Orthorhombic Co2NiAg2CuAl6 from first principles

This crystal was built from Co2Ni3CuAl6 (Pmm2; itself made from NiAl by substitution) by replacing 66.7% of the Ni by Pt in an ordered pattern, then replacing Pt by Ag.

How was it computed?
PBEsol: plane-wave DFT (VASP), gave the structure
MACE-MPA-0: machine-learned potential, relaxed for itself
r2SCAN: meta-GGA DFT (VASP), at the PBEsol geometry

Computing times, on virtual CPUs of a shared server
Method | k-points | One run
PBEsol (VASP) | 11×8×3 | 3 min on 8 CPUs
r2SCAN (VASP) | 11×8×3 | 9.8 min on 12 CPUs
MACE-MPA-0 | n/a | under 1 s on 1 CPU
One run is the wall time to compute the 12-atom cell from scratch, at fixed geometry with those k-points, plus any analysis of its bands, orbitals and charges, which differs between methods.

The density of states is a broadened average over interpolated bands, and can be 20% or more from the value at the Fermi level itself. The spins were started parallel, and another order may lie lower.

What does the calculation predict?
Property | PBEsol | MACE-MPA-0 | r2SCAN
Formation energy (eV/atom) | −0.323 | −0.298 | n/a
Spin moment per atom (μB) | 0.06 | n/a | 0.13
Volume per atom (Å³) | 13.14 | 13.54 | n/a
Bulk modulus (GPa) | n/a | 131 | n/a
Density of states within 0.4 eV of E_F (states/eV per atom) | 0.37 | n/a | 0.26

It has no band gap in PBEsol. The force field EAM has no result, as it relaxes the crystal to another structure.

What is known of its stability?
At 0 K, MACE-MPA-0 finds no imaginary vibration in a supercell of 48 atoms.

Where are the atoms?
data_Co2NiAg2CuAl6
_symmetry_space_group_name_H-M 'Pmm2'
_symmetry_Int_Tables_number 25
_cell_length_a 2.944
_cell_length_b 4.22
_cell_length_c 12.69
_cell_angle_alpha 90
_cell_angle_beta 90
_cell_angle_gamma 90
loop_
_atom_site_label
_atom_site_fract_x
_atom_site_fract_y
_atom_site_fract_z
Al1 0.5 0.5 0.0146
Al2 0.5 0 0.1541
Al3 0.5 0.5 0.3265
Al4 0.5 0 0.507
Al5 0.5 0.5 0.6503
Al6 0.5 0 0.8491
Co1 0 0 0.0016
Co2 0 0.5 0.1685
Ag1 0 0 0.3325
Ni1 0 0.5 0.4946
Ag2 0 0.5 0.8282
Cu1 0 0 0.673